Relaxed structures: CaBr2

One point defect at a time was put into a sheet of CaBr2: Ca vacancy; Br vacancy. The perfect cell has 36 atoms. Its lattice was held, and the atoms relaxed.

A sheet of CaBr2, relaxed in r2SCAN (VASP):
36
Lattice="12.7735 7.3748 0 -12.7735 7.3748 0 0 0 16.14" pbc="T T F"
Br -4.258 2.458 6.511
Br 0 2.458 6.511
Br 4.258 2.458 6.511
Br -10.645 6.146 6.511
Br -6.387 6.146 6.511
Br -2.129 6.146 6.511
Br 2.129 6.146 6.511
Br 6.387 6.146 6.511
Br 10.645 6.146 6.511
Br -4.258 9.833 6.511
Br 0 9.833 6.511
Br 4.258 9.833 6.511
Ca 0 0 8.07
Ca -6.387 3.687 8.07
Ca -2.129 3.687 8.07
Ca 2.129 3.687 8.07
Ca 6.387 3.687 8.07
Ca -8.516 7.375 8.07
Ca -4.258 7.375 8.07
Ca 0 7.375 8.07
Ca 4.258 7.375 8.07
Ca 8.516 7.375 8.07
Ca -2.129 11.062 8.07
Ca 2.129 11.062 8.07
Br -2.129 1.229 9.629
Br 2.129 1.229 9.629
Br -8.516 4.917 9.629
Br -4.258 4.917 9.629
Br 0 4.917 9.629
Br 4.258 4.917 9.629
Br 8.516 4.917 9.629
Br -6.387 8.604 9.629
Br -2.129 8.604 9.629
Br 2.129 8.604 9.629
Br 6.387 8.604 9.629
Br 0 12.291 9.629

A neutral Br vacancy in a sheet of CaBr2, 36-atom cell, spin-polarized, relaxed in r2SCAN (VASP):
35
Lattice="12.7735 7.3748 0 -12.7735 7.3748 0 0 0 16.14" pbc="T T F"
Br -4.186 2.46 6.525
Br 4.186 2.46 6.525
Br -6.384 6.144 6.489
Br -2.094 6.083 6.525
Br 2.094 6.083 6.525
Br 6.384 6.144 6.489
Br -10.682 6.207 6.525
Br 10.682 6.207 6.525
Br -4.258 9.833 6.486
Br 0 9.836 6.489
Br 4.258 9.833 6.486
Ca -6.366 3.68 8.04
Ca 6.366 3.68 8.04
Ca -4.241 7.361 8.04
Ca 4.241 7.361 8.04
Ca -2.125 11.084 8.04
Ca 2.125 11.084 8.04
Ca 0 0.078 8.147
Ca -2.061 3.648 8.147
Ca 2.061 3.648 8.147
Ca -8.509 7.371 8.068
Ca 0 7.383 8.068
Ca 8.509 7.371 8.068
Br -4.253 4.914 9.619
Br 4.253 4.914 9.619
Br -6.369 8.6 9.6
Br -2.135 8.621 9.6
Br 2.135 8.621 9.6
Br 6.369 8.6 9.6
Br -4.27 12.278 9.6
Br 0 12.297 9.619
Br 4.27 12.278 9.6
Br 0 4.974 9.703
Br -10.595 8.575 9.703
Br 10.595 8.575 9.703

A neutral Br vacancy in a sheet of CaBr2, 36-atom cell, spin-polarized, relaxed in PBE (VASP):
35
Lattice="12.8721 7.4317 0 -12.8721 7.4317 0 0 0 16.14" pbc="T T F"
Br -4.215 2.481 6.523
Br 4.215 2.481 6.523
Br -2.111 6.126 6.523
Br 2.111 6.126 6.523
Br -6.435 6.192 6.485
Br 6.435 6.192 6.485
Br -10.768 6.256 6.523
Br 10.768 6.256 6.523
Br -4.291 9.909 6.482
Br 0 9.911 6.485
Br 4.291 9.909 6.482
Ca -6.417 3.71 8.038
Ca 6.417 3.71 8.038
Ca -4.276 7.418 8.038
Ca 4.276 7.418 8.038
Ca -2.141 11.167 8.038
Ca 2.141 11.167 8.038
Ca -8.578 7.43 8.066
Ca 0 7.436 8.066
Ca 8.578 7.43 8.066
Ca 0 0.066 8.157
Ca -2.088 3.683 8.157
Ca 2.088 3.683 8.157
Br -4.296 4.957 9.626
Br 4.296 4.957 9.626
Br -6.42 8.668 9.599
Br -2.151 8.685 9.599
Br 2.151 8.685 9.599
Br 6.42 8.668 9.599
Br -4.3 12.374 9.599
Br 0 12.381 9.626
Br 4.3 12.374 9.599
Br 0 5.007 9.704
Br -10.681 8.644 9.704
Br 10.681 8.644 9.704
